Relaxed structures from a DFT study of interstitial Mg in AlF3 (R-3c)

They can include metastable forms and reference structures, such as a clean host or a free molecule. Learned potentials proposed many of the starting structures, and made any amorphous part.

A periodic cell (Al16F48Mg), relaxed in r2SCAN:
65
Lattice="-4.884 -8.4593 0 -9.768 0 0 -4.884 -2.8198 -8.323" pbc="T T T"
Al -14.656 -11.234 -8.259
Al -17.052 -7.074 -8.261
Al -12.251 -7.073 -8.266
F -9.384 -9.875 -7.279
F -14.145 -9.827 -7.304
F -16.088 -8.217 -7.305
F -8.794 -7.384 -7.315
F -13.721 -7.336 -7.303
F -11.768 -5.611 -7.318
F -13.629 -3.859 -7.273
F -8.749 -3.926 -7.311
F -6.299 -3.194 -7.277
F -11.306 -8.151 -7.093
F -6.819 -5.719 -7.085
F -11.177 -3.043 -7.081
Al -14.652 -8.46 -6.277
Al -9.744 -8.458 -6.242
Al -12.221 -4.255 -6.24
Al -7.343 -4.214 -6.237
F -8.128 -8.739 -5.465
F -13.271 -5.51 -5.455
F -7.909 -2.68 -5.451
F -15.559 -9.604 -5.223
F -13.204 -8.673 -5.231
F -15.194 -7.1 -5.23
F -10.109 -7.093 -5.151
F -10.852 -4.622 -5.153
F -10.698 -9.665 -5.146
F -8.34 -5.215 -5.145
F -5.824 -4.427 -5.134
F -12.792 -2.833 -5.132
Al -12.404 -9.86 -4.193
Al -16.991 -9.709 -4.19
Al -14.571 -5.814 -4.19
Al -9.771 -5.643 -4.129
Mg -4.885 -2.817 -4.015
F -8.752 -9.611 -3.435
F -3.967 -4.544 -3.418
F -6.831 -2.757 -3.42
F -6.706 -8.331 -3.167
F -13.634 -6.956 -3.171
F -8.979 -1.647 -3.18
F -11.79 -8.571 -3.084
F -8.696 -6.659 -3.115
F -11.195 -6.069 -3.125
F -6.231 -5.928 -3.088
F -9.434 -4.2 -3.12
F -11.301 -2.427 -3.079
Al -12.207 -7.097 -2.07
Al -7.294 -7.024 -2.067
Al -9.813 -2.805 -2.07
Al -4.878 -2.815 -1.577
F -8.35 -8.133 -1.062
F -12.633 -5.623 -1.07
F -8.32 -3.167 -1.074
F -13.212 -8.134 -1.006
F -10.791 -7.369 -0.991
F -5.894 -7.377 -1.003
F -7.767 -5.661 -0.991
F -10.747 -3.893 -0.983
F -10.202 -1.418 -1.003
F -5.819 -4.108 -0.754
F -3.3 -2.979 -0.736
F -5.54 -1.373 -0.734
Al -0.003 -0.003 -0.003

A periodic cell (Al16F48Mg, charge +1, atomic moments summing to 0.4 μB), relaxed in r2SCAN:
65
Lattice="-4.884 -8.4593 0 -9.768 0 0 -4.884 -2.8198 -8.323" pbc="T T T"
F -14.215 -9.892 -7.278
F -9.324 -9.864 -7.303
F -16.091 -8.144 -7.304
F -11.196 -8.119 -7.291
F -13.648 -7.395 -7.294
F -8.753 -7.37 -7.289
F -6.877 -5.657 -7.28
F -11.795 -5.633 -7.292
F -13.67 -3.891 -7.276
F -8.787 -3.91 -7.284
F -11.217 -3.139 -7.299
F -6.32 -3.127 -7.283
Al -7.327 -4.23 -6.359
Al -14.662 -8.467 -6.277
Al -9.757 -8.464 -6.277
Al -12.213 -4.216 -6.275
F -15.656 -9.523 -5.211
F -10.786 -9.524 -5.236
F -13.225 -8.777 -5.226
F -8.343 -8.797 -5.214
F -10.205 -7.063 -5.227
F -15.065 -7.041 -5.24
F -13.197 -5.306 -5.222
F -10.776 -4.58 -5.242
F -12.629 -2.827 -5.21
F -8.309 -5.251 -5.138
F -5.95 -4.571 -5.137
F -7.72 -2.867 -5.137
Al -17.095 -9.868 -4.186
Al -12.205 -9.755 -4.183
Al -14.555 -5.702 -4.183
Al -9.871 -5.692 -4.185
Mg -7.325 -4.232 -3.469
F -6.299 -6.039 -3.166
F -9.406 -4.207 -3.177
F -6.27 -2.442 -3.174
F -6.916 -8.465 -3.129
F -11.747 -8.425 -3.118
F -13.631 -6.764 -3.12
F -8.775 -6.686 -3.122
F -11.253 -5.96 -3.122
F -4.471 -4.257 -3.12
F -11.201 -2.465 -3.127
F -3.861 -1.756 -3.126
F -8.736 -1.741 -3.125
Al -12.21 -7.05 -2.047
Al -7.347 -7.113 -2.045
Al -9.812 -2.77 -2.047
Al -4.82 -2.805 -2.046
F -5.88 -7.388 -1.052
F -10.783 -3.903 -1.054
F -5.319 -1.397 -1.054
F -8.343 -8.178 -1.037
F -13.2 -8.148 -1.04
F -10.765 -7.357 -1.039
F -7.751 -5.702 -0.991
F -12.665 -5.642 -1.043
F -5.836 -3.86 -0.989
F -8.389 -3.122 -0.993
F -3.401 -3.134 -1.032
F -10.235 -1.379 -1.031
Al -9.792 -8.454 -0.007
Al -14.636 -8.443 -0.006
Al -12.204 -4.253 -0.009
Al -7.327 -4.228 -0.002

A periodic cell (Al16F48Mg, charge +2), relaxed in r2SCAN:
65
Lattice="-4.884 -8.4593 0 -9.768 0 0 -4.884 -2.8198 -8.323" pbc="T T T"
Al -14.584 -11.255 -8.315
Al -9.903 -11.275 -8.317
Al -12.227 -7.206 -8.32
Al -7.353 -7.092 -8.309
F -11.832 -5.614 -7.425
F -13.599 -3.955 -7.429
F -11.276 -3.252 -7.421
F -14.226 -9.889 -7.278
F -9.367 -9.935 -7.284
F -16.103 -8.174 -7.303
F -11.221 -8.197 -7.284
F -13.658 -7.418 -7.29
F -8.797 -7.434 -7.302
F -6.926 -5.673 -7.3
F -8.805 -3.932 -7.287
F -6.379 -3.189 -7.28
Al -14.691 -8.487 -6.236
Al -9.778 -8.499 -6.239
Al -12.236 -4.272 -6.177
Al -7.359 -4.291 -6.236
F -10.777 -4.598 -5.251
F -12.688 -2.845 -5.254
F -15.683 -9.6 -5.227
F -10.793 -9.577 -5.191
F -13.256 -8.825 -5.177
F -8.354 -8.816 -5.215
F -15.132 -7.094 -5.215
F -10.242 -7.084 -5.227
F -13.243 -5.374 -5.25
F -8.346 -5.367 -5.217
F -5.9 -4.593 -5.227
F -7.79 -2.876 -5.183
Al -14.695 -5.701 -4.195
Al -9.769 -5.689 -4.194
Al -7.351 -1.454 -4.209
Al -2.476 -1.427 -4.195
F -11.217 -5.983 -3.16
F -4.454 -4.296 -3.167
F -11.261 -2.538 -3.171
F -6.902 -8.507 -3.142
F -13.665 -6.765 -3.144
F -8.799 -6.773 -3.143
F -6.351 -5.995 -3.143
F -9.361 -4.265 -3.146
F -3.91 -1.787 -3.141
F -11.824 -8.549 -3.03
F -6.371 -2.495 -3.042
F -8.736 -1.781 -3.027
Al -7.352 -7.092 -2.143
Al -12.218 -7.001 -2.137
Al -9.885 -2.895 -2.14
Al -4.842 -2.925 -2.138
F -13.222 -8.211 -1.055
F -8.331 -8.183 -1.069
F -10.813 -7.459 -1.054
F -5.916 -7.396 -1.073
F -7.808 -5.695 -1.077
F -10.805 -3.944 -1.056
F -5.936 -3.92 -1.058
F -8.336 -3.149 -1.052
F -5.394 -1.454 -1.053
F -10.193 -1.449 -1.057
F -12.67 -5.683 -1.048
F -3.476 -3.193 -1.046
Mg -7.355 -1.45 -0.828

A periodic cell (Al16F48Mg), relaxed in r2SCAN:
65
Lattice="-4.884 -8.4593 0 -9.768 0 0 -4.884 -2.8198 -8.323" pbc="T T T"
F -9.376 -9.886 -7.402
F -13.62 -7.435 -7.399
F -8.739 -3.885 -7.404
F -14.188 -9.923 -7.334
F -11.245 -8.157 -7.341
F -11.787 -5.666 -7.329
F -13.649 -3.904 -7.331
F -11.193 -3.173 -7.333
F -6.311 -3.126 -7.348
F -16.051 -8.166 -7.21
F -8.789 -7.419 -7.197
F -6.896 -5.624 -7.197
Al -14.547 -8.528 -6.31
Al -9.867 -8.545 -6.31
Al -12.208 -4.246 -6.314
Al -7.331 -4.127 -6.312
Al -7.335 -7.063 -5.615
F -10.806 -9.614 -5.259
F -8.43 -9.056 -5.311
F -13.148 -8.81 -5.259
F -14.816 -7.024 -5.316
F -8.491 -5.115 -5.308
F -7.786 -2.776 -5.262
F -15.606 -9.547 -5.196
F -10.214 -7.115 -5.195
F -13.207 -5.263 -5.239
F -10.823 -4.605 -5.244
F -5.92 -4.537 -5.195
F -12.589 -2.868 -5.243
Al -14.598 -5.61 -4.177
Al -9.835 -5.635 -4.175
Al -12.192 -1.494 -4.176
Al -7.325 -1.427 -4.171
F -11.74 -8.483 -3.165
F -13.63 -6.78 -3.219
F -11.243 -5.977 -3.156
F -9.309 -4.214 -3.215
F -6.34 -2.534 -3.168
F -3.914 -1.752 -3.21
F -8.777 -1.724 -3.168
F -6.929 -8.542 -3.114
F -8.801 -6.67 -3.116
F -6.242 -5.991 -3.118
F -4.421 -4.228 -3.145
F -11.2 -2.543 -3.147
Al -12.236 -7.09 -2.125
Al -7.324 -7.066 -2.141
Al -9.734 -2.848 -2.126
Al -4.887 -2.804 -2.124
F -13.208 -8.238 -1.124
F -8.36 -8.117 -1.116
F -10.796 -7.364 -1.069
F -5.893 -7.433 -1.117
F -12.782 -5.769 -1.138
F -7.719 -5.64 -1.121
F -10.601 -3.976 -1.13
F -5.851 -3.909 -1.072
F -8.25 -3.122 -1.13
F -3.476 -2.993 -1.13
F -10.212 -1.461 -1.073
F -5.393 -1.379 -1.133
Mg -12.207 -4.25 -0.206
Al -9.786 -8.473 -0.087
Al -7.311 -4.232 -0.087
Al -9.759 -0.036 -0.089

A periodic cell (Al16F48Mg, charge +1, atomic moments summing to 0.5 μB), relaxed in r2SCAN:
65
Lattice="-4.884 -8.4593 0 -9.768 0 0 -4.884 -2.8198 -8.323" pbc="T T T"
F -9.361 -9.876 -7.377
F -13.64 -7.424 -7.369
F -8.739 -3.901 -7.374
F -14.216 -9.906 -7.334
F -11.222 -8.142 -7.336
F -11.793 -5.668 -7.317
F -13.649 -3.898 -7.318
F -11.189 -3.178 -7.324
F -6.312 -3.157 -7.344
F -16.132 -8.11 -7.123
F -8.712 -7.376 -7.124
F -6.9 -5.713 -7.122
Al -9.882 -8.559 -6.289
Al -14.523 -8.536 -6.287
Al -12.208 -4.246 -6.303
Al -7.336 -4.107 -6.289
Al -7.327 -7.067 -5.879
F -8.322 -8.894 -5.325
F -15.008 -7.015 -5.322
F -8.404 -5.29 -5.319
F -10.794 -4.617 -5.251
F -10.781 -9.641 -5.241
F -15.601 -9.523 -5.191
F -13.137 -8.775 -5.239
F -10.194 -7.133 -5.189
F -13.23 -5.28 -5.242
F -5.944 -4.548 -5.19
F -12.594 -2.837 -5.249
F -7.82 -2.787 -5.24
Al -9.837 -5.65 -4.159
Al -14.607 -5.598 -4.158
Al -12.179 -1.491 -4.158
Al -7.324 -1.427 -4.157
F -9.283 -4.213 -3.252
F -11.724 -8.486 -3.165
F -6.924 -8.505 -3.158
F -13.641 -6.799 -3.249
F -8.768 -6.694 -3.159
F -6.276 -6.004 -3.157
F -6.353 -2.546 -3.165
F -8.779 -1.706 -3.164
F -3.93 -1.727 -3.244
F -11.246 -5.976 -3.142
F -4.419 -4.222 -3.132
F -11.197 -2.546 -3.135
Al -12.246 -7.11 -2.132
Al -7.324 -7.066 -2.125
Al -9.71 -2.849 -2.133
Al -4.899 -2.782 -2.132
F -13.216 -8.252 -1.131
F -8.36 -8.121 -1.107
F -10.81 -7.356 -1.057
F -5.89 -7.438 -1.11
F -12.828 -5.794 -1.139
F -7.719 -5.638 -1.11
F -10.562 -4.01 -1.143
F -5.835 -3.899 -1.057
F -8.236 -3.121 -1.134
F -3.471 -2.937 -1.138
F -10.213 -1.483 -1.057
F -5.402 -1.367 -1.137
Mg -12.209 -4.247 -0.341
Al -9.794 -8.475 -0.083
Al -7.31 -4.224 -0.081
Al -9.754 -0.044 -0.084

A periodic cell (Al38F114Mg, charge +2), relaxed in r2SCAN:
153
Lattice="0 0 -12.4844 7.326 9.8692 4.1615 12.21 -1.4099 -4.1615" pbc="T T T"
F 12.631 0.021 -15.627
Al 12.194 1.322 -14.513
F 11.808 2.853 -13.6
F 6.308 0.325 -13.502
F 11.18 0.318 -13.504
F 8.754 1.067 -13.515
F 13.648 1.078 -13.532
F 16.113 5.293 -13.505
Al 4.873 0.001 -12.47
Al 9.74 -0.018 -12.459
Al 12.21 4.23 -12.439
F 13.238 3.16 -11.464
F 10.771 3.874 -11.464
F 12.623 5.653 -11.463
F 15.666 7.387 -11.453
F 18.098 8.144 -11.452
F 10.771 -1.085 -11.443
F 3.431 -0.329 -11.447
F 8.314 -0.332 -11.432
F 5.303 1.405 -11.423
F 10.187 1.403 -11.441
F 3.446 3.14 -11.407
F 8.333 3.162 -11.437
F 5.878 3.888 -11.437
F 15.671 3.891 -11.442
Al 4.911 2.806 -10.367
Al 9.757 2.805 -10.394
Al 14.671 2.817 -10.395
Al 12.203 7.066 -10.395
Al 17.102 7.058 -10.413
F 2.014 0.009 -9.369
F 11.781 -0.016 -9.372
F 8.759 1.738 -9.353
F 13.638 1.759 -9.365
F 11.203 2.482 -9.358
F 4.468 4.228 -9.354
F 9.356 4.23 -9.365
F 14.229 4.232 -9.359
F 6.325 5.972 -9.361
F 11.2 5.977 -9.358
F 16.102 5.981 -9.372
F 8.748 6.725 -9.372
F 13.637 6.702 -9.365
F 11.777 8.466 -9.354
F 16.662 8.456 -9.361
F 6.89 -0.017 -9.341
F 3.88 1.745 -9.344
F 6.334 2.481 -9.34
Al 2.453 1.4 -8.306
Al 7.331 1.4 -8.307
Al 12.207 1.378 -8.346
Al 4.915 5.624 -8.299
Al 9.742 5.659 -8.346
Al 14.681 5.653 -8.346
F 3.462 0.326 -7.274
F 8.338 0.316 -7.285
F 13.229 0.348 -7.283
F 1.008 1.069 -7.291
F 5.9 1.07 -7.262
F 10.782 1.063 -7.284
F 2.863 2.815 -7.275
F 7.769 2.803 -7.256
F 12.638 2.797 -7.264
F 5.899 4.546 -7.271
F 10.755 4.576 -7.264
F 15.667 4.577 -7.284
F 8.339 5.289 -7.283
F 13.237 5.317 -7.266
F 5.323 7.049 -7.28
F 10.182 7.05 -7.283
F 15.063 7.053 -7.282
F 8.311 8.805 -7.298
F 13.196 8.789 -7.257
Al 12.21 4.23 -6.363
Al 9.77 -0.039 -6.271
Al 9.734 8.478 -6.271
Al 4.883 0.029 -6.205
Al 7.325 4.222 -6.242
Al 14.646 8.464 -6.242
F 6.318 -0.333 -5.184
F 11.193 -0.332 -5.212
F 4.454 1.424 -5.178
F 9.342 1.387 -5.224
F 14.215 1.435 -5.19
F 6.339 3.156 -5.179
F 3.885 3.896 -5.192
F 8.787 3.892 -5.19
F 6.925 5.638 -5.204
F 16.67 5.63 -5.212
F 8.769 7.392 -5.212
F 13.629 7.364 -5.189
F 18.534 7.369 -5.219
F 6.331 8.137 -5.219
F 11.182 8.135 -5.224
F 16.072 8.104 -5.203
F 11.251 3.217 -5.091
F 13.567 3.906 -5.09
F 11.812 5.568 -5.091
Al 9.667 2.742 -4.177
Al 14.771 2.771 -4.177
Al 17.108 7.04 -4.188
Al 7.329 7.066 -4.187
Al 12.193 7.176 -4.177
Al 4.891 2.829 -4.146
Mg 12.211 4.228 -3.463
F 2.882 0.016 -3.109
F 7.756 0.015 -3.114
F 5.893 1.754 -3.1
F 10.797 1.789 -3.124
F 3.456 2.507 -3.096
F 8.324 2.495 -3.084
F 13.186 2.55 -3.121
F 5.325 4.243 -3.123
F 10.271 4.224 -3.121
F 15.03 4.225 -3.123
F 13.176 5.912 -3.121
F 8.356 5.97 -3.143
F 5.913 6.729 -3.136
F 10.803 6.674 -3.123
F 15.645 6.697 -3.144
F 17.523 8.435 -3.136
F 7.773 8.453 -3.129
F 12.652 8.463 -3.083
Al 2.45 1.413 -2.081
Al 4.917 5.662 -2.109
Al 7.33 9.858 -2.091
Al 7.302 1.394 -2.044
Al 9.702 5.697 -2.028
Al 14.736 5.668 -2.029
F 3.896 4.579 -1.062
F 13.604 4.57 -1.113
F 11.219 5.267 -1.113
F 1.424 0.359 -1.042
F 3.867 1.091 -1.018
F 6.898 2.817 -1.022
F 8.762 4.56 -1.048
F 6.327 5.301 -1.045
F 9.339 7.078 -1.021
F 14.221 7.051 -1.049
F 11.2 8.805 -1.03
F 16.081 8.789 -1.045
F 8.761 9.541 -1.038
Al 7.313 4.225 0.017
Al 9.767 8.494 0.024
Al 14.656 8.473 0.016
Al 19.521 8.453 -0.026
F 7.748 5.643 1.032
F 5.878 7.372 1.032
F 10.774 7.396 1.043
F 8.328 8.134 1.042
F 13.225 8.12 1.047
Al 7.316 7.052 2.071
F 6.882 8.463 3.103

A periodic cell (Al38F114Mg), relaxed in r2SCAN:
153
Lattice="0 0 -12.4844 7.326 9.8692 4.1615 12.21 -1.4099 -4.1615" pbc="T T T"
Al 12.227 -1.365 -16.612
F 12.661 0.02 -15.578
Al 12.204 1.428 -14.558
F 6.317 0.257 -13.553
F 11.189 0.339 -13.533
F 8.746 1.059 -13.518
F 13.614 1.083 -13.495
F 11.781 2.834 -13.54
F 16.009 5.291 -13.482
Al 4.886 -0.015 -12.5
Al 9.757 -0.015 -12.497
Al 12.223 4.237 -12.5
F 10.771 -1.083 -11.451
F 5.26 1.411 -11.488
F 10.803 3.849 -11.488
F 3.445 -0.325 -11.44
F 8.333 -0.342 -11.442
F 10.214 1.369 -11.441
F 13.213 3.144 -11.44
F 15.616 3.9 -11.409
F 12.629 5.63 -11.426
F 15.66 7.383 -11.443
F 18.107 8.138 -11.435
F 8.374 3.174 -11.298
F 5.894 3.851 -11.29
Al 4.773 2.75 -10.399
Al 9.883 2.758 -10.4
Al 14.631 2.803 -10.381
Al 12.224 7.063 -10.41
Al 17.091 7.059 -10.392
Al 7.322 4.232 -9.774
F 3.779 1.704 -9.381
F 6.177 2.21 -9.368
F 11.286 2.42 -9.38
F 9.651 4.245 -9.37
F 14.197 4.219 -9.354
F 16.079 5.976 -9.359
F 6.154 6.23 -9.37
F 13.656 6.723 -9.371
F 11.773 8.463 -9.369
F 16.653 8.452 -9.36
F 6.951 -0.063 -9.321
F 1.971 -0.002 -9.336
F 11.791 -0.033 -9.332
F 13.668 1.706 -9.337
F 8.8 1.752 -9.303
F 4.445 4.191 -9.301
F 11.232 6.051 -9.32
F 8.735 6.744 -9.302
Al 7.345 1.338 -8.275
Al 2.395 1.401 -8.29
Al 12.241 1.372 -8.29
Al 14.643 5.635 -8.331
Al 4.813 5.66 -8.273
Al 9.822 5.689 -8.274
F 3.436 0.331 -7.274
F 13.225 0.304 -7.256
F 5.903 1.03 -7.253
F 0.979 1.083 -7.256
F 10.789 1.063 -7.275
F 2.854 2.814 -7.275
F 12.648 2.808 -7.273
F 10.809 4.593 -7.253
F 15.635 4.554 -7.296
F 13.219 5.305 -7.282
F 15.077 7.044 -7.29
F 5.271 7.062 -7.253
F 8.338 8.81 -7.275
F 13.215 8.807 -7.265
F 8.352 0.293 -7.249
F 7.713 2.758 -7.218
F 5.86 4.63 -7.219
F 8.408 5.299 -7.219
F 10.222 7.084 -7.249
Al 4.879 -0.009 -6.231
Al 9.793 -0.011 -6.22
Al 7.327 4.229 -6.23
Al 12.221 4.228 -6.231
Al 14.659 8.441 -6.249
Al 9.766 8.485 -6.22
F 6.322 -0.345 -5.198
F 11.225 -0.297 -5.175
F 4.443 1.413 -5.217
F 9.353 1.401 -5.2
F 14.236 1.419 -5.21
F 11.208 3.14 -5.216
F 6.304 3.175 -5.193
F 3.864 3.887 -5.2
F 8.751 3.871 -5.193
F 13.646 3.91 -5.199
F 6.925 5.642 -5.194
F 11.791 5.646 -5.198
F 16.602 5.679 -5.231
F 8.762 7.398 -5.2
F 13.649 7.371 -5.209
F 18.518 7.373 -5.217
F 6.33 8.135 -5.215
F 16.096 8.131 -5.208
F 11.21 8.153 -5.194
Al 4.882 2.816 -4.159
Al 9.773 2.818 -4.159
Al 14.645 2.837 -4.175
Al 7.326 7.052 -4.159
Al 12.213 7.059 -4.17
Al 17.082 7.055 -4.177
F 5.89 1.687 -3.188
F 10.246 4.255 -3.188
F 5.846 6.742 -3.186
F 2.878 -0.002 -3.128
F 7.776 -0.019 -3.134
F 10.784 1.748 -3.124
F 3.45 2.475 -3.124
F 8.348 2.464 -3.118
F 13.215 2.491 -3.128
F 5.288 4.225 -3.116
F 15.075 4.233 -3.119
F 8.345 5.996 -3.118
F 13.216 5.979 -3.128
F 10.781 6.741 -3.136
F 15.673 6.71 -3.104
F 7.747 8.463 -3.123
F 12.639 8.458 -3.12
F 17.534 8.458 -3.117
Al 2.462 1.406 -2.074
Al 7.31 1.373 -2.105
Al 9.809 5.642 -2.106
Al 14.634 5.643 -2.087
Al 4.863 5.671 -2.104
Al 7.313 9.853 -2.073
F 3.891 1.07 -1.055
F 6.789 2.7 -1.111
F 8.921 4.53 -1.11
F 11.272 5.341 -1.07
F 6.269 5.457 -1.108
F 1.459 0.357 -1.009
F 3.871 4.585 -1.034
F 13.649 4.553 -1.045
F 9.364 7.044 -1.036
F 14.213 7.052 -1.048
F 11.217 8.785 -1.037
F 16.11 8.773 -1.031
F 8.764 9.52 -1.048
Mg 7.329 4.228 -0.189
Al 9.788 8.456 -0.014
Al 14.661 8.452 -0.008
F 3.408 3.16 1.043
F 5.919 7.428 0.998
F 10.783 7.386 1.042
F 13.225 8.123 1.034
F 8.361 8.157 1.042
F 7.715 5.66 1.194
Al 7.324 7.18 2.084
F 6.913 8.562 3.105

A periodic cell (Al38F114Mg, charge +1, atomic moments summing to 0.5 μB), relaxed in r2SCAN:
153
Lattice="0 0 -12.4844 7.326 9.8692 4.1615 12.21 -1.4099 -4.1615" pbc="T T T"
Al 12.225 -1.369 -16.595
F 12.662 0.018 -15.569
Al 12.212 1.428 -14.549
F 6.31 0.243 -13.554
F 11.192 0.347 -13.519
F 8.737 1.061 -13.515
F 13.639 1.081 -13.496
F 11.786 2.833 -13.521
F 16.067 5.276 -13.515
Al 4.885 -0.021 -12.493
Al 9.754 -0.022 -12.502
Al 12.226 4.239 -12.493
F 5.292 1.426 -11.462
F 10.77 3.867 -11.462
F 10.765 -1.069 -11.437
F 3.451 -0.315 -11.425
F 8.331 -0.335 -11.442
F 10.183 1.392 -11.447
F 13.197 3.144 -11.425
F 15.615 3.895 -11.408
F 12.625 5.625 -11.421
F 15.664 7.369 -11.448
F 18.106 8.139 -11.422
F 8.287 3.198 -11.221
F 5.952 3.911 -11.221
Al 4.758 2.737 -10.382
Al 9.901 2.75 -10.382
Al 14.623 2.803 -10.369
Al 12.214 7.058 -10.409
Al 17.091 7.05 -10.394
Al 7.325 4.229 -9.987
F 6.933 -0.004 -9.354
F 6.303 2.39 -9.394
F 14.193 4.221 -9.353
F 9.431 4.261 -9.394
F 6.247 6.033 -9.394
F 11.19 6.004 -9.353
F 16.074 5.967 -9.371
F 13.635 6.717 -9.364
F 11.758 8.442 -9.351
F 16.652 8.447 -9.361
F 1.984 0.007 -9.33
F 11.778 -0.011 -9.334
F 3.838 1.689 -9.332
F 13.653 1.711 -9.331
F 8.803 1.774 -9.299
F 11.269 2.477 -9.333
F 4.462 4.176 -9.3
F 8.713 6.734 -9.299
Al 7.358 1.337 -8.26
Al 2.398 1.399 -8.272
Al 12.24 1.375 -8.272
Al 4.806 5.647 -8.26
Al 14.636 5.64 -8.331
Al 9.815 5.701 -8.26
F 3.434 0.329 -7.26
F 5.889 1.061 -7.288
F 10.784 1.059 -7.266
F 2.853 2.818 -7.266
F 7.721 2.796 -7.269
F 12.649 2.806 -7.26
F 5.888 4.603 -7.269
F 10.789 4.567 -7.287
F 15.622 4.555 -7.296
F 8.37 5.286 -7.269
F 13.204 5.306 -7.286
F 15.073 7.049 -7.29
F 5.302 7.056 -7.287
F 8.341 8.806 -7.266
F 13.214 8.811 -7.26
F 8.354 0.294 -7.247
F 13.223 0.301 -7.247
F 0.978 1.084 -7.247
F 10.219 7.085 -7.247
Al 4.884 -0.005 -6.233
Al 9.796 -0.019 -6.207
Al 7.326 4.228 -6.218
Al 12.214 4.23 -6.233
Al 14.66 8.449 -6.248
Al 19.518 8.45 -6.226
Al 9.769 8.49 -6.207
F 6.331 -0.346 -5.21
F 11.227 -0.314 -5.169
F 4.452 1.415 -5.22
F 9.351 1.397 -5.19
F 14.241 1.41 -5.196
F 11.2 3.145 -5.22
F 6.3 3.171 -5.203
F 3.861 3.89 -5.19
F 8.754 3.868 -5.204
F 13.643 3.911 -5.199
F 6.923 5.645 -5.204
F 11.786 5.653 -5.21
F 16.593 5.691 -5.231
F 8.766 7.397 -5.19
F 13.654 7.39 -5.202
F 18.514 7.379 -5.198
F 6.327 8.125 -5.22
F 11.214 8.154 -5.192
F 16.086 8.153 -5.189
Al 4.878 2.815 -4.153
Al 9.774 2.815 -4.154
Al 14.64 2.84 -4.179
Al 7.326 7.054 -4.153
Al 12.22 7.061 -4.169
Al 17.077 7.057 -4.17
F 5.892 1.685 -3.19
F 10.245 4.258 -3.19
F 5.841 6.74 -3.19
F 2.869 -0.015 -3.114
F 7.779 -0.03 -3.135
F 10.79 1.754 -3.115
F 3.452 2.465 -3.115
F 8.342 2.47 -3.107
F 13.228 2.488 -3.115
F 5.295 4.226 -3.105
F 15.081 4.228 -3.118
F 8.341 5.988 -3.106
F 13.222 5.979 -3.128
F 10.787 6.749 -3.135
F 15.677 6.707 -3.098
F 17.539 8.444 -3.101
F 7.736 8.465 -3.114
F 12.648 8.469 -3.125
Al 2.458 1.396 -2.065
Al 7.304 1.352 -2.112
Al 9.828 5.647 -2.112
Al 14.641 5.635 -2.086
Al 4.846 5.685 -2.112
F 6.76 2.667 -1.093
F 8.96 4.519 -1.093
F 11.285 5.34 -1.069
F 6.257 5.499 -1.092
F 1.445 0.334 -1.011
F 3.888 1.064 -1.036
F 13.671 4.548 -1.027
F 3.878 4.59 -1.03
F 9.364 7.034 -1.031
F 14.227 7.037 -1.041
F 11.22 8.786 -1.038
F 16.109 8.768 -1.03
F 8.754 9.518 -1.034
Mg 7.326 4.228 -0.307
Al 14.658 8.443 -0.008
Al 9.794 8.457 -0.018
F 3.44 3.171 1.039
F 5.917 7.391 1.022
F 10.776 7.38 1.043
F 8.355 8.121 1.038
F 13.221 8.116 1.033
F 7.737 5.576 1.263
Al 7.319 7.198 2.102
F 6.872 8.518 3.152
